Computed properties of Pb3Fe2O4Cl2 (I4/mmm)

This crystal was derived from Sr3Fe2O4Cl2 (I4/mmm) by replacing Sr by Pb.

Structure relaxed by r2SCAN in our DFT code. Relaxed separately: PBEsol (our DFT code) and the machine-learned potential PET-OMat-S.

Computing times, on virtual CPUs of a shared AMD EPYC server
Method | k-points | One run
r2SCAN (our DFT code) | 8×8×8 | 2.5 min on 1 CPU
r2SCAN (VASP) | 8×8×8 | not given
PBEsol (our DFT code) | 8×8×8 | 1.7 min on 1 CPU
r2SCAN+rVV10 (our DFT code) | 8×8×8 | 68 s on 2 CPUs
HSE06 (VASP) | 5×5×5 | not given
PET-OMat-S | n/a | under 1 s on 1 CPU
PBEsol+DMFT (w2dynamics) | 8×8×8 | not given
One run is the wall time to compute the 11-atom cell from scratch, at fixed geometry with those k-points, plus any analysis of its bands, orbitals and charges, which differs between methods. DMFT's k-points and times are for primitive cells, which can have fewer atoms, and one run covers its bands and all the iterations of its loop.

A machine-learned potential finds that this structure, once disturbed, distorts and gains at least 29 meV per atom. r2SCAN tends to overstate a metal's moments. Bulk Pb3Fe2O4Cl2 was computed with parallel spins. At its relaxed geometry under PBEsol, the lower of two antiparallel starts ends within 15 meV per magnetic atom, so the true order is left open. That test may not hold for r2SCAN, which finds much larger moments.

data_Pb3Fe2O4Cl2
_symmetry_space_group_name_H-M 'I4/mmm'
_symmetry_Int_Tables_number 139
_cell_length_a 4.031
_cell_length_b 4.031
_cell_length_c 22.77
_cell_angle_alpha 90
_cell_angle_beta 90
_cell_angle_gamma 90
loop_
_atom_site_label
_atom_site_fract_x
_atom_site_fract_y
_atom_site_fract_z
O1 0 0.5 0.077
Cl1 0 0 0.3018
Fe1 0 0 0.4334
Pb1 0 0 0
Pb2 0 0 0.1501

Formation energy (eV/atom): r2SCAN gives −1.215, PBEsol gives −1.043
Spin moment per atom (μB): r2SCAN gives 0.72, PBEsol gives 0.59
Volume per atom (Å³): r2SCAN gives 16.82, PBEsol gives 16.23, PET-OMat-S gives 17.94
Bulk modulus (GPa): PET-OMat-S gives 50

It has no band gap in r2SCAN, and the states at the Fermi level are mainly Fe d. The hybrid HSE06 in our DFT code has no result, as its electronic state failed the program's own checks. Dynamical mean-field theory (PBEsol+DMFT in w2dynamics; U = 7.2 eV and J = 0.82 eV on Fe d; a static U of 4 eV on Cl p and 8 eV on O p) describes the paramagnet at 600 K. Such results depend on U and J, and a gap is typically 0.6 eV off. The paramagnet is an insulator, whose states are 70% Fe d just below the gap and 71% just above. It has a gap of about 1.4 eV and unscreened d moments of up to 3.8 μB.

At 0 K, PBEsol finds no imaginary vibration at the zone centre, though PET-OMat-S finds it unstable, with imaginary vibration in a supercell of 44 atoms (down to 71i cm⁻¹).